Relaxed structures: Ba2VO4

In Ba2VO4, every Ba atom was replaced by Ca or Pb. Each began in the structure of Ba2VO4, and the atoms and the lattice relaxed within its symmetry.

Ba2VO4 (I4/mmm), spin-polarized, relaxed in optB86b-vdW (VASP):
{"group": "I4/mmm", "cell": {"a": 3.93, "c": 13.313}, "sites": [["Ba", "4e", 0, 0, 0.3553], ["O", "4c", 0, 0.5, 0], ["O", "4e", 0, 0, 0.1485], ["V", "2a", 0, 0, 0]]}

Ba2VO4 (I4/mmm), spin-polarized, relaxed in rMS-RPBEl (VASP):
{"group": "I4/mmm", "cell": {"a": 4.075, "c": 13.179}, "sites": [["Ba", "4e", 0, 0, 0.3615], ["O", "4c", 0, 0.5, 0], ["O", "4e", 0, 0, 0.1437], ["V", "2a", 0, 0, 0]]}

Ba2VO4 (I4/mmm), spin-polarized, relaxed in r2SCAN+rVV10 (our DFT code):
{"group": "I4/mmm", "cell": {"a": 4.013, "c": 12.994}, "sites": [["Ba", "4e", 0, 0, 0.3589], ["O", "4c", 0, 0.5, 0], ["O", "4e", 0, 0, 0.1449], ["V", "2a", 0, 0, 0]]}

Ba2VO4 (I4/mmm), spin-polarized, relaxed in HSE03 (our DFT code):
{"group": "I4/mmm", "cell": {"a": 4.024, "c": 13.021}, "sites": [["Ba", "4e", 0, 0, 0.3602], ["O", "4c", 0, 0.5, 0], ["O", "4e", 0, 0, 0.1431], ["V", "2a", 0, 0, 0]]}

Ca2VO4 (I4/mmm), spin-polarized, unstable to distortion according to a learned potential, relaxed in rMS-RPBEl (VASP):
{"group": "I4/mmm", "cell": {"a": 3.759, "c": 12.214}, "sites": [["Ca", "4e", 0, 0, 0.3525], ["O", "4c", 0, 0.5, 0], ["O", "4e", 0, 0, 0.1638], ["V", "2a", 0, 0, 0]]}

Ca2VO4 (I4/mmm), spin-polarized, unstable to distortion according to a learned potential, relaxed in r2SCAN+rVV10 (our DFT code):
{"group": "I4/mmm", "cell": {"a": 3.701, "c": 11.991}, "sites": [["Ca", "4e", 0, 0, 0.3521], ["O", "4c", 0, 0.5, 0], ["O", "4e", 0, 0, 0.1651], ["V", "2a", 0, 0, 0]]}

Pb2VO4 (I4/mmm), spin-polarized, unstable to distortion according to a learned potential, relaxed in optB86b-vdW (VASP):
{"group": "I4/mmm", "cell": {"a": 3.807, "c": 12.999}, "sites": [["O", "4c", 0, 0.5, 0], ["O", "4e", 0, 0, 0.1551], ["Pb", "4e", 0, 0, 0.3498], ["V", "2a", 0, 0, 0]]}

Pb2VO4 (I4/mmm), spin-polarized, unstable to distortion according to a learned potential, relaxed in rMS-RPBEl (VASP):
{"group": "I4/mmm", "cell": {"a": 3.827, "c": 13.249}, "sites": [["O", "4c", 0, 0.5, 0], ["O", "4e", 0, 0, 0.154], ["Pb", "4e", 0, 0, 0.3485], ["V", "2a", 0, 0, 0]]}

Pb2VO4 (I4/mmm), spin-polarized, unstable to distortion according to a learned potential, relaxed in r2SCAN+rVV10 (our DFT code):
{"group": "I4/mmm", "cell": {"a": 3.788, "c": 13.049}, "sites": [["O", "4c", 0, 0.5, 0], ["O", "4e", 0, 0, 0.1544], ["Pb", "4e", 0, 0, 0.3487], ["V", "2a", 0, 0, 0]]}

Pb2VO4 (I4/mmm), held on the lattice of Ba2VO4, spin-polarized, relaxed in r2SCAN (our DFT code):
{"group": "I4/mmm", "cell": {"a": 4.033, "c": 13.05}, "sites": [["O", "4c", 0, 0.5, 0], ["O", "4e", 0, 0, 0.1416], ["Pb", "4e", 0, 0, 0.3663], ["V", "2a", 0, 0, 0]]}

Pb2VO4 (I4/mmm), held on the lattice of Ba2VO4, spin-polarized, relaxed in rMS-RPBEl (VASP):
{"group": "I4/mmm", "cell": {"a": 4.075, "c": 13.19}, "sites": [["O", "4c", 0, 0.5, 0], ["O", "4e", 0, 0, 0.1411], ["Pb", "4e", 0, 0, 0.3681], ["V", "2a", 0, 0, 0]]}

Pb2VO4 (I4/mmm), held on the lattice of Ba2VO4, spin-polarized, relaxed in r2SCAN+rVV10 (our DFT code):
{"group": "I4/mmm", "cell": {"a": 4.013, "c": 12.994}, "sites": [["O", "4c", 0, 0.5, 0], ["O", "4e", 0, 0, 0.1427], ["Pb", "4e", 0, 0, 0.3649], ["V", "2a", 0, 0, 0]]}

Pb2VO4 (I4/mmm), held on the lattice of Ba2VO4, spin-polarized, relaxed in HSE03 (our DFT code):
{"group": "I4/mmm", "cell": {"a": 4.024, "c": 13.023}, "sites": [["O", "4c", 0, 0.5, 0], ["O", "4e", 0, 0, 0.1406], ["Pb", "4e", 0, 0, 0.3669], ["V", "2a", 0, 0, 0]]}
